Relaxed structures: V3Mo2Cr4

Films of V3Mo2Cr4 with (10-10) faces were cut to different thicknesses. Each has the bulk's composition, and bare surfaces. Indices refer to the conventional cell of the ordered crystal (P-3m1). The in-plane lattice was held at the bulk's, and all atoms relaxed.

The (10-10) surface of V3Mo2Cr4 (P-3m1), 3.6 Å film, relaxed in r2SCAN:
9
Lattice="4.1747 0 0 0 7.6811 0 0 0 15.3962" pbc="T T F"
Mo 0 6.084 6.593
Cr 0 1.011 6.74
V 0 3.438 6.651
V 2.087 0 7.698
Cr 2.087 2.63 7.725
Cr 2.087 5.051 7.671
V 0 4.243 8.745
Cr 0 6.671 8.656
Mo 0 1.597 8.803

The (10-10) surface of V3Mo2Cr4 (P-3m1), 3.6 Å film, relaxed in PBEsol:
9
Lattice="4.1501 0 0 0 7.6282 0 0 0 15.3962" pbc="T T F"
Mo 0 6.037 6.595
Cr 0 0.984 6.742
V 0 3.412 6.665
V 2.075 0 7.698
Cr 2.075 2.601 7.729
Cr 2.075 5.027 7.667
V 0 4.216 8.731
Cr 0 6.644 8.654
Mo 0 1.591 8.801

The (10-10) surface of V3Mo2Cr4 (P-3m1), 7.2 Å film, relaxed in r2SCAN:
18
Lattice="4.1747 0 0 0 7.6811 0 0 0 18.9904" pbc="T T F"
V 0 3.478 6.617
Mo 0 6.06 6.588
Cr 0 0.899 6.678
V 2.087 0.001 7.659
Cr 2.087 2.645 7.676
Cr 2.087 5.078 7.693
Cr 0 6.802 8.849
Mo 0 1.668 8.86
V 0 4.298 8.877
Cr 2.087 0.879 10.141
V 2.087 3.383 10.113
Mo 2.087 6.013 10.13
Cr 0 2.603 11.297
Cr 0 5.036 11.315
V 0 7.68 11.331
Cr 2.087 6.782 12.313
Mo 2.087 1.622 12.403
V 2.087 4.203 12.374

The (10-10) surface of V3Mo2Cr4 (P-3m1), 7.2 Å film, relaxed in PBEsol:
18
Lattice="4.1501 0 0 0 7.6282 0 0 0 18.9904" pbc="T T F"
V 0 3.451 6.634
Mo 0 6.023 6.613
Cr 0 0.91 6.697
V 2.075 0.01 7.664
Cr 2.075 2.623 7.691
Cr 2.075 5.047 7.71
Mo 0 1.664 8.877
V 0 4.263 8.881
Cr 0 6.762 8.855
Cr 2.075 0.866 10.135
V 2.075 3.365 10.109
Mo 2.075 5.964 10.113
Cr 0 2.581 11.28
Cr 0 5.005 11.299
V 0 7.618 11.326
Cr 2.075 6.718 12.294
Mo 2.075 1.605 12.378
V 2.075 4.177 12.357

The (10-10) surface of V3Mo2Cr4 (P-3m1), 10.8 Å film, relaxed in r2SCAN:
27
Lattice="4.1747 0 0 0 7.6811 0 0 0 22.5847" pbc="T T F"
V 0 3.478 6.608
Mo 0 6.051 6.575
Cr 0 0.883 6.673
V 2.087 0.001 7.657
Cr 2.087 2.642 7.666
Cr 2.087 5.091 7.681
Cr 0 6.792 8.842
Mo 0 1.673 8.861
V 0 4.3 8.871
Cr 2.087 0.848 10.086
V 2.087 3.37 10.088
Mo 2.087 6 10.101
V 0 0 11.292
Cr 0 2.614 11.299
Cr 0 5.067 11.286
Mo 2.087 1.681 12.484
V 2.087 4.311 12.497
Cr 2.087 6.833 12.498
Cr 0 0.889 13.742
V 0 3.381 13.714
Mo 0 6.008 13.724
Cr 2.087 2.59 14.904
Cr 2.087 5.04 14.919
V 2.087 7.68 14.928
Cr 0 6.798 15.912
Mo 0 1.63 16.01
V 0 4.203 15.977

The (10-10) surface of V3Mo2Cr4 (P-3m1), 10.8 Å film, relaxed in PBEsol:
27
Lattice="4.1501 0 0 0 7.6282 0 0 0 22.5847" pbc="T T F"
V 0 3.451 6.637
Mo 0 6.01 6.61
Cr 0 0.889 6.706
V 2.075 0.008 7.673
Cr 2.075 2.619 7.69
Cr 2.075 5.059 7.706
Mo 0 1.67 8.888
V 0 4.264 8.887
Cr 0 6.751 8.861
Cr 2.075 0.841 10.093
V 2.075 3.356 10.098
Mo 2.075 5.956 10.103
V 0 0 11.292
Cr 0 2.589 11.297
Cr 0 5.039 11.287
Mo 2.075 1.672 12.482
V 2.075 4.272 12.486
Cr 2.075 6.787 12.491
Cr 0 0.878 13.724
V 0 3.364 13.697
Mo 0 5.959 13.697
Cr 2.075 2.57 14.879
Cr 2.075 5.009 14.895
V 2.075 7.621 14.912
V 0 4.177 15.948
Cr 0 6.739 15.879
Mo 0 1.619 15.975

The (10-10) surface of V3Mo2Cr4 (P-3m1), 14.4 Å film, relaxed in r2SCAN:
36
Lattice="4.1747 0 0 0 7.6811 0 0 0 26.179" pbc="T T F"
V 0 3.485 6.597
Mo 0 6.072 6.572
Cr 0 0.909 6.656
V 2.087 0.019 7.659
Cr 2.087 2.651 7.67
Cr 2.087 5.109 7.681
V 0 4.307 8.847
Cr 0 6.807 8.831
Mo 0 1.686 8.856
Cr 2.087 0.849 10.071
V 2.087 3.38 10.075
Mo 2.087 6.002 10.086
V 0 0.006 11.289
Cr 0 2.611 11.295
Cr 0 5.082 11.286
Mo 2.087 1.689 12.484
V 2.087 4.311 12.493
Cr 2.087 6.829 12.487
Cr 0 0.853 13.692
V 0 3.37 13.686
Mo 0 5.993 13.695
Cr 2.087 2.6 14.893
Cr 2.087 5.07 14.884
V 2.087 7.675 14.89
Mo 0 1.679 16.093
V 0 4.301 16.104
Cr 0 6.832 16.108
Cr 2.087 0.874 17.348
V 2.087 3.375 17.332
Mo 2.087 5.995 17.323
Cr 0 2.572 18.498
Cr 0 5.031 18.509
V 0 7.662 18.52
Cr 2.087 6.772 19.523
Mo 2.087 1.609 19.607
V 2.087 4.196 19.582

The (10-10) surface of V3Mo2Cr4 (P-3m1), 14.4 Å film, relaxed in PBEsol:
36
Lattice="4.1501 0 0 0 7.6282 0 0 0 26.179" pbc="T T F"
V 0 3.456 6.636
Mo 0 6.034 6.617
Cr 0 0.914 6.698
V 2.075 0.027 7.684
Cr 2.075 2.632 7.702
Cr 2.075 5.078 7.717
Mo 0 1.684 8.891
V 0 4.274 8.877
Cr 0 6.767 8.861
Cr 2.075 0.846 10.092
V 2.075 3.367 10.097
Mo 2.075 5.962 10.101
V 0 0.006 11.3
Cr 0 2.59 11.305
Cr 0 5.053 11.296
Mo 2.075 1.68 12.489
V 2.075 4.274 12.497
Cr 2.075 6.782 12.492
Cr 0 0.846 13.687
V 0 3.354 13.682
Mo 0 5.948 13.69
Cr 2.075 2.575 14.883
Cr 2.075 5.038 14.874
V 2.075 7.622 14.879
Mo 0 1.666 16.078
V 0 4.261 16.082
Cr 0 6.782 16.087
Cr 2.075 0.861 17.318
V 2.075 3.355 17.302
Mo 2.075 5.944 17.288
Cr 0 2.55 18.462
Cr 0 4.996 18.477
V 0 7.602 18.495
V 2.075 4.172 19.543
Cr 2.075 6.714 19.481
Mo 2.075 1.594 19.562
